Crystal record: Cd2PI (P3m1)

The starting structure is that of ZnS (P6_3mc), with Zn replaced by Cd and S replaced by equal parts of P and I in one ordered arrangement.

PBEsol: plane-wave DFT (VASP), gave the structure
HSE06@PBE: hybrid DFT (GPAW), at the PBEsol geometry
PET-MAD-S 1.6: machine-learned potential, relaxed for itself
revTPSS: meta-GGA DFT (VASP), at the PBEsol geometry

Computing times, on virtual CPUs of a shared server
Method | k-points | One run
PBEsol (VASP) | 8×8×4 | not given
revTPSS (VASP) | 8×8×4 | not given
HSE06@PBE (GPAW) | 4×4×2 | 34 s on 2 CPUs
PET-MAD-S 1.6 | n/a | under 1 s on 1 CPU
One run is the wall time to compute the 4-atom cell from scratch, at fixed geometry with those k-points, plus any analysis of its bands, orbitals and charges, which differs between methods.

Spin-orbit coupling is left out of the properties listed below, though the crystal holds I. The formation energy's elemental references include the I2 molecule and orthorhombic P.

The crystal is trigonal (P3m1). Its primitive cell in extended XYZ format, in Å:
4
Lattice="4.3489 0 0 -2.1744 3.7662 0 0 0 7.5625" pbc="T T T"
P 0 2.511 2.999
Cd 0 2.511 0.558
Cd 2.174 1.255 3.149
I 2.174 1.255 6.529

Property | Method and value
Band gap (eV) | PBEsol gives 0.05, HSE06@PBE gives 0.85, revTPSS gives 0.26
Formation energy (eV/atom) | PBEsol gives −0.251, PET-MAD-S 1.6 gives −0.383
Volume per atom (Å³) | PBEsol gives 30.97, PET-MAD-S 1.6 gives 31.88
Bulk modulus (GPa) | PBEsol gives 28, PET-MAD-S 1.6 gives 25
Shear modulus (GPa) | PBEsol gives 7, PET-MAD-S 1.6 gives 9
Highest TO phonon at Γ (cm⁻¹) | PBEsol gives 300, PET-MAD-S 1.6 gives 306

The PBEsol gap is so narrow that the bands may be crossed or inverted.

At 0 K, PBEsol finds no imaginary vibration at the zone centre.